Relaxed structures: HfNbMoN3

In HfNbMoN3, every Mo atom was replaced by Ti, V or Ru. Each began in the structure of HfNbMoN3, and the atoms and the lattice relaxed within its symmetry.

HfNbMoN3 (P312), relaxed in PBEsol (our DFT code):
{"group": "P312", "cell": {"a": 5.062, "c": 5.772}, "sites": [["Hf", "1b", 0, 0, 0.5], ["Hf", "1e", "2/3", "1/3", 0], ["Mo", "1a", 0, 0, 0], ["Mo", "1d", "1/3", "2/3", 0.5], ["N", "6l", 0.0028, 0.3367, 0.2501], ["Nb", "1c", "1/3", "2/3", 0], ["Nb", "1f", "2/3", "1/3", 0.5]]}

HfNbMoN3 (P312), relaxed in optB86b-vdW (VASP):
{"group": "P312", "cell": {"a": 5.098, "c": 5.812}, "sites": [["Hf", "1b", 0, 0, 0.5], ["Hf", "1e", "2/3", "1/3", 0], ["Mo", "1a", 0, 0, 0], ["Mo", "1d", "1/3", "2/3", 0.5], ["N", "6l", 0.0015, 0.3342, 0.2501], ["Nb", "1c", "1/3", "2/3", 0], ["Nb", "1f", "2/3", "1/3", 0.5]]}

HfNbMoN3 (P312), relaxed in BEEF-vdW (VASP):
{"group": "P312", "cell": {"a": 5.122, "c": 5.826}, "sites": [["Hf", "1b", 0, 0, 0.5], ["Hf", "1e", "2/3", "1/3", 0], ["Mo", "1a", 0, 0, 0], ["Mo", "1d", "1/3", "2/3", 0.5], ["N", "6l", 0.0007, 0.3354, 0.2502], ["Nb", "1c", "1/3", "2/3", 0], ["Nb", "1f", "2/3", "1/3", 0.5]]}

HfNbMoN3 (P312), relaxed in r2SCAN+rVV10 (our DFT code):
{"group": "P312", "cell": {"a": 5.09, "c": 5.784}, "sites": [["Hf", "1b", 0, 0, 0.5], ["Hf", "1e", "2/3", "1/3", 0], ["Mo", "1a", 0, 0, 0], ["Mo", "1d", "1/3", "2/3", 0.5], ["N", "6l", 0.001, 0.3355, 0.2502], ["Nb", "1c", "1/3", "2/3", 0], ["Nb", "1f", "2/3", "1/3", 0.5]]}

HfNbMoN3 (P312), relaxed in HISS (our DFT code):
{"group": "P312", "cell": {"a": 5.07, "c": 5.739}, "sites": [["Hf", "1b", 0, 0, 0.5], ["Hf", "1e", "2/3", "1/3", 0], ["Mo", "1a", 0, 0, 0], ["Mo", "1d", "1/3", "2/3", 0.5], ["N", "6l", 0.0004, 0.3363, 0.2502], ["Nb", "1c", "1/3", "2/3", 0], ["Nb", "1f", "2/3", "1/3", 0.5]]}

HfNbMoN3 (P312), relaxed in HSE06 (our DFT code):
{"group": "P312", "cell": {"a": 5.078, "c": 5.763}, "sites": [["Hf", "1b", 0, 0, 0.5], ["Hf", "1e", "2/3", "1/3", 0], ["Mo", "1a", 0, 0, 0], ["Mo", "1d", "1/3", "2/3", 0.5], ["N", "6l", 0.0016, 0.3366, 0.2501], ["Nb", "1c", "1/3", "2/3", 0], ["Nb", "1f", "2/3", "1/3", 0.5]]}

HfNbTiN3 (P312), relaxed in PBEsol (our DFT code):
{"group": "P312", "cell": {"a": 5.178, "c": 5.565}, "sites": [["Hf", "1b", 0, 0, 0.5], ["Hf", "1e", "2/3", "1/3", 0], ["N", "6l", 0.0056, 0.3368, 0.2498], ["Nb", "1c", "1/3", "2/3", 0], ["Nb", "1f", "2/3", "1/3", 0.5], ["Ti", "1a", 0, 0, 0], ["Ti", "1d", "1/3", "2/3", 0.5]]}

HfNbTiN3 (P312), relaxed in optB86b-vdW (VASP):
{"group": "P312", "cell": {"a": 5.218, "c": 5.599}, "sites": [["Hf", "1b", 0, 0, 0.5], ["Hf", "1e", "2/3", "1/3", 0], ["N", "6l", 0.0043, 0.334, 0.2494], ["Nb", "1c", "1/3", "2/3", 0], ["Nb", "1f", "2/3", "1/3", 0.5], ["Ti", "1a", 0, 0, 0], ["Ti", "1d", "1/3", "2/3", 0.5]]}

HfNbTiN3 (P312), relaxed in BEEF-vdW (VASP):
{"group": "P312", "cell": {"a": 5.24, "c": 5.609}, "sites": [["Hf", "1b", 0, 0, 0.5], ["Hf", "1e", "2/3", "1/3", 0], ["N", "6l", 0.0041, 0.3352, 0.2495], ["Nb", "1c", "1/3", "2/3", 0], ["Nb", "1f", "2/3", "1/3", 0.5], ["Ti", "1a", 0, 0, 0], ["Ti", "1d", "1/3", "2/3", 0.5]]}

HfNbTiN3 (P312), relaxed in r2SCAN+rVV10 (our DFT code):
{"group": "P312", "cell": {"a": 5.22, "c": 5.55}, "sites": [["Hf", "1b", 0, 0, 0.5], ["Hf", "1e", "2/3", "1/3", 0], ["N", "6l", 0.0049, 0.3353, 0.2494], ["Nb", "1c", "1/3", "2/3", 0], ["Nb", "1f", "2/3", "1/3", 0.5], ["Ti", "1a", 0, 0, 0], ["Ti", "1d", "1/3", "2/3", 0.5]]}

HfNbTiN3 (P312), relaxed in HISS (our DFT code):
{"group": "P312", "cell": {"a": 5.224, "c": 5.478}, "sites": [["Hf", "1b", 0, 0, 0.5], ["Hf", "1e", "2/3", "1/3", 0], ["N", "6l", 0.0054, 0.3365, 0.2489], ["Nb", "1c", "1/3", "2/3", 0], ["Nb", "1f", "2/3", "1/3", 0.5], ["Ti", "1a", 0, 0, 0], ["Ti", "1d", "1/3", "2/3", 0.5]]}

HfNbTiN3 (P312), relaxed in HSE06 (our DFT code):
{"group": "P312", "cell": {"a": 5.207, "c": 5.543}, "sites": [["Hf", "1b", 0, 0, 0.5], ["Hf", "1e", "2/3", "1/3", 0], ["N", "6l", 0.0057, 0.337, 0.2496], ["Nb", "1c", "1/3", "2/3", 0], ["Nb", "1f", "2/3", "1/3", 0.5], ["Ti", "1a", 0, 0, 0], ["Ti", "1d", "1/3", "2/3", 0.5]]}

HfNbVN3 (P312), spin-polarized, relaxed in PBEsol (our DFT code):
{"group": "P312", "cell": {"a": 5.078, "c": 5.592}, "sites": [["Hf", "1b", 0, 0, 0.5], ["Hf", "1e", "2/3", "1/3", 0], ["N", "6l", 0.0079, 0.3381, 0.2502], ["Nb", "1c", "1/3", "2/3", 0], ["Nb", "1f", "2/3", "1/3", 0.5], ["V", "1a", 0, 0, 0], ["V", "1d", "1/3", "2/3", 0.5]]}

HfNbVN3 (P312), spin-polarized, relaxed in optB86b-vdW (VASP):
{"group": "P312", "cell": {"a": 5.128, "c": 5.621}, "sites": [["Hf", "1b", 0, 0, 0.5], ["Hf", "1e", "2/3", "1/3", 0], ["N", "6l", 0.0056, 0.335, 0.2498], ["Nb", "1c", "1/3", "2/3", 0], ["Nb", "1f", "2/3", "1/3", 0.5], ["V", "1a", 0, 0, 0], ["V", "1d", "1/3", "2/3", 0.5]]}

HfNbVN3 (P312), spin-polarized, relaxed in BEEF-vdW (VASP):
{"group": "P312", "cell": {"a": 5.167, "c": 5.613}, "sites": [["Hf", "1b", 0, 0, 0.5], ["Hf", "1e", "2/3", "1/3", 0], ["N", "6l", 0.0046, 0.3365, 0.25], ["Nb", "1c", "1/3", "2/3", 0], ["Nb", "1f", "2/3", "1/3", 0.5], ["V", "1a", 0, 0, 0], ["V", "1d", "1/3", "2/3", 0.5]]}

HfNbVN3 (P312), spin-polarized, relaxed in r2SCAN+rVV10 (our DFT code):
{"group": "P312", "cell": {"a": 5.187, "c": 5.529}, "sites": [["Hf", "1b", 0, 0, 0.5], ["Hf", "1e", "2/3", "1/3", 0], ["N", "6l", 0.0033, 0.3364, 0.25], ["Nb", "1c", "1/3", "2/3", 0], ["Nb", "1f", "2/3", "1/3", 0.5], ["V", "1a", 0, 0, 0], ["V", "1d", "1/3", "2/3", 0.5]]}

HfNbVN3 (P312), spin-polarized, relaxed in HISS (our DFT code):
{"group": "P312", "cell": {"a": 5.23, "c": 5.491}, "sites": [["Hf", "1b", 0, 0, 0.5], ["Hf", "1e", "2/3", "1/3", 0], ["N", "6l", 0.0003, 0.3372, 0.2492], ["Nb", "1c", "1/3", "2/3", 0], ["Nb", "1f", "2/3", "1/3", 0.5], ["V", "1a", 0, 0, 0], ["V", "1d", "1/3", "2/3", 0.5]]}

HfNbVN3 (P312), spin-polarized, relaxed in HSE06 (our DFT code):
{"group": "P312", "cell": {"a": 5.202, "c": 5.52}, "sites": [["Hf", "1b", 0, 0, 0.5], ["Hf", "1e", "2/3", "1/3", 0], ["N", "6l", 0.002, 0.3378, 0.25], ["Nb", "1c", "1/3", "2/3", 0], ["Nb", "1f", "2/3", "1/3", 0.5], ["V", "1a", 0, 0, 0], ["V", "1d", "1/3", "2/3", 0.5]]}

HfNbRuN3 (P312), relaxed in PBEsol (our DFT code):
{"group": "P312", "cell": {"a": 5.113, "c": 5.632}, "sites": [["Hf", "1b", 0, 0, 0.5], ["Hf", "1e", "2/3", "1/3", 0], ["N", "6l", 0.0031, 0.3425, 0.2498], ["Nb", "1c", "1/3", "2/3", 0], ["Nb", "1f", "2/3", "1/3", 0.5], ["Ru", "1a", 0, 0, 0], ["Ru", "1d", "1/3", "2/3", 0.5]]}

HfNbRuN3 (P312), relaxed in optB86b-vdW (VASP):
{"group": "P312", "cell": {"a": 5.155, "c": 5.669}, "sites": [["Hf", "1b", 0, 0, 0.5], ["Hf", "1e", "2/3", "1/3", 0], ["N", "6l", 0.0015, 0.3392, 0.2495], ["Nb", "1c", "1/3", "2/3", 0], ["Nb", "1f", "2/3", "1/3", 0.5], ["Ru", "1a", 0, 0, 0], ["Ru", "1d", "1/3", "2/3", 0.5]]}

HfNbRuN3 (P312), relaxed in BEEF-vdW (VASP):
{"group": "P312", "cell": {"a": 5.187, "c": 5.675}, "sites": [["Hf", "1b", 0, 0, 0.5], ["Hf", "1e", "2/3", "1/3", 0], ["N", "6l", 0.0011, 0.3418, 0.2497], ["Nb", "1c", "1/3", "2/3", 0], ["Nb", "1f", "2/3", "1/3", 0.5], ["Ru", "1a", 0, 0, 0], ["Ru", "1d", "1/3", "2/3", 0.5]]}

HfNbRuN3 (P312), relaxed in r2SCAN+rVV10 (our DFT code):
{"group": "P312", "cell": {"a": 5.16, "c": 5.609}, "sites": [["Hf", "1b", 0, 0, 0.5], ["Hf", "1e", "2/3", "1/3", 0], ["N", "6l", 0.0024, 0.3422, 0.2494], ["Nb", "1c", "1/3", "2/3", 0], ["Nb", "1f", "2/3", "1/3", 0.5], ["Ru", "1a", 0, 0, 0], ["Ru", "1d", "1/3", "2/3", 0.5]]}

HfNbRuN3 (P312), relaxed in HISS (our DFT code):
{"group": "P312", "cell": {"a": 5.191, "c": 5.499}, "sites": [["Hf", "1b", 0, 0, 0.5], ["Hf", "1e", "2/3", "1/3", 0], ["N", "6l", 0.0056, 0.3458, 0.2474], ["Nb", "1c", "1/3", "2/3", 0], ["Nb", "1f", "2/3", "1/3", 0.5], ["Ru", "1a", 0, 0, 0], ["Ru", "1d", "1/3", "2/3", 0.5]]}

HfNbRuN3 (P312), relaxed in HSE06 (our DFT code):
{"group": "P312", "cell": {"a": 5.169, "c": 5.559}, "sites": [["Hf", "1b", 0, 0, 0.5], ["Hf", "1e", "2/3", "1/3", 0], ["N", "6l", 0.0047, 0.3454, 0.2487], ["Nb", "1c", "1/3", "2/3", 0], ["Nb", "1f", "2/3", "1/3", 0.5], ["Ru", "1a", 0, 0, 0], ["Ru", "1d", "1/3", "2/3", 0.5]]}
